Tetragonal HgHfPd from first principles

This crystal was built from MgTiPd (P21/m) by replacing Ti by Hf, then replacing Mg by Hg.

Method
Structure relaxed by r2SCAN in our DFT code. Relaxed separately: the hybrid HSE06 (our DFT code), PBEsol (our DFT code) and the machine-learned potential SevenNet-l3i5.

Computing times, on virtual CPUs of a shared Intel Xeon server
Method | k-points | One run
r2SCAN (our DFT code) | 12×12×4 | 4 min on 1 CPU
r2SCAN (VASP) | 12×12×4 | not given
PBEsol (our DFT code) | 12×12×4 | 2.6 min on 1 CPU
r2SCAN+SOC (our DFT code) | 12×12×4 | 4 min on 4 CPUs
HSE06 (our DFT code) | 10×10×3 | 2.2 min on 6 CPUs
HSEsol (our DFT code) | 10×10×3 | 1.9 min on 6 CPUs
SevenNet-l3i5 | n/a | 1.1 s on 1 CPU
One run is the wall time to compute the 6-atom cell from scratch, at fixed geometry with those k-points, plus any analysis of its bands, orbitals and charges, which differs between methods.

HSE06 tends to make a metal's bands too wide and its moments too large, so a GGA is often nearer to measurement. The density of states is a broadened average over interpolated bands, and can be 20% or more from the value at the Fermi level itself.

Structure
{"space_group": "P4/nmm (No. 129, origin choice 1)", "abc_angstrom": [3.4, 3.4, 10.058], "angles": [90, 90, 90], "sites": [["Hg", "2c", 0, 0.5, 0.0963], ["Hf", "2c", 0, 0.5, 0.4049], ["Pd", "2c", 0.5, 0, 0.2641]]}

Properties
Formation energy (eV/atom): r2SCAN gives −0.401, HSE06 gives −0.484, PBEsol gives −0.414, SevenNet-l3i5 gives −0.431
Volume per atom (Å³): r2SCAN gives 19.37, HSE06 gives 19.37, PBEsol gives 18.69, SevenNet-l3i5 gives 20.04
Bulk modulus (GPa): PBEsol gives 113, SevenNet-l3i5 gives 77
Density of states at E_F (states/eV per atom): r2SCAN gives 0.48, HSE06 gives 0.44, PBEsol gives 0.51
Shear modulus (GPa): PBEsol gives 36, SevenNet-l3i5 gives 21
Debye temperature from elasticity (K): PBEsol gives 201, SevenNet-l3i5 gives 154
Highest phonon at Γ (cm⁻¹): r2SCAN gives 170, HSE06 gives 170, PBEsol gives 171, SevenNet-l3i5 gives 157

It has no band gap in r2SCAN. It has none in HSE06 or HSEsol either.

Stability
At 0 K, r2SCAN finds no imaginary vibration at the zone centre.